Relaxed structures: Mo2SSe3

In Mo2SSe3, every Mo atom was replaced by V or Zr. Each began in the structure of Mo2SSe3, and the atoms and the lattice relaxed within its symmetry.

Mo2SSe3 (Pmm2), relaxed in rVV10 (our DFT code):
{"group": "Pmm2", "cell": {"a": 3.32, "b": 12.981, "c": 5.748}, "sites": [["Mo", "1a", 0, 0, 0.8406], ["Mo", "1b", 0, 0.5, 0.1669], ["Mo", "1c", 0.5, 0, 0.3266], ["Mo", "1d", 0.5, 0.5, 0.666], ["S", "2g", 0, 0.1198, 0.1675], ["Se", "2g", 0, 0.3693, 0.8335], ["Se", "2h", 0.5, 0.1299, 0.6663], ["Se", "2h", 0.5, 0.3689, 0.3327]]}

V2SSe3 (Pmm2), spin-polarized, relaxed in r2SCAN+D3(BJ) (VASP):
{"group": "Pmm2", "cell": {"a": 3.287, "b": 12.61, "c": 5.694}, "sites": [["S", "2g", 0, 0.1163, 0.1671], ["Se", "2g", 0, 0.3739, 0.8333], ["Se", "2h", 0.5, 0.125, 0.6668], ["Se", "2h", 0.5, 0.3735, 0.3327], ["V", "1a", 0, 0, 0.8423], ["V", "1b", 0, 0.5, 0.1668], ["V", "1c", 0.5, 0, 0.3254], ["V", "1d", 0.5, 0.5, 0.6658]]}

Zr2SSe3 (Pmm2), relaxed in r2SCAN+D3(BJ) (VASP):
{"group": "Pmm2", "cell": {"a": 3.659, "b": 12.878, "c": 6.335}, "sites": [["S", "2g", 0, 0.1204, 0.1669], ["Se", "2g", 0, 0.3696, 0.8339], ["Se", "2h", 0.5, 0.1295, 0.666], ["Se", "2h", 0.5, 0.3693, 0.3332], ["Zr", "1a", 0, 0, 0.8389], ["Zr", "1b", 0, 0.5, 0.1671], ["Zr", "1c", 0.5, 0, 0.3273], ["Zr", "1d", 0.5, 0.5, 0.6668]]}

V2SSe3 (Pmm2), held on the lattice of Mo2SSe3, spin-polarized, relaxed in rVV10 (our DFT code):
{"group": "Pmm2", "cell": {"a": 3.32, "b": 12.983, "c": 5.748}, "sites": [["S", "2g", 0, 0.1146, 0.1673], ["Se", "2g", 0, 0.3749, 0.8333], ["Se", "2h", 0.5, 0.1239, 0.6664], ["Se", "2h", 0.5, 0.3746, 0.3328], ["V", "1a", 0, 0, 0.8427], ["V", "1b", 0, 0.5, 0.1667], ["V", "1c", 0.5, 0, 0.3248], ["V", "1d", 0.5, 0.5, 0.6661]]}

V2SSe3 (Pmm2), held on the lattice of Mo2SSe3, spin-polarized, relaxed in r2SCAN+D3(BJ) (VASP):
{"group": "Pmm2", "cell": {"a": 3.269, "b": 12.88, "c": 5.66}, "sites": [["S", "2g", 0, 0.1142, 0.1668], ["Se", "2g", 0, 0.3759, 0.8336], ["Se", "2h", 0.5, 0.1231, 0.6663], ["Se", "2h", 0.5, 0.3757, 0.3332], ["V", "1a", 0, 0, 0.8415], ["V", "1b", 0, 0.5, 0.167], ["V", "1c", 0.5, 0, 0.3253], ["V", "1d", 0.5, 0.5, 0.6666]]}
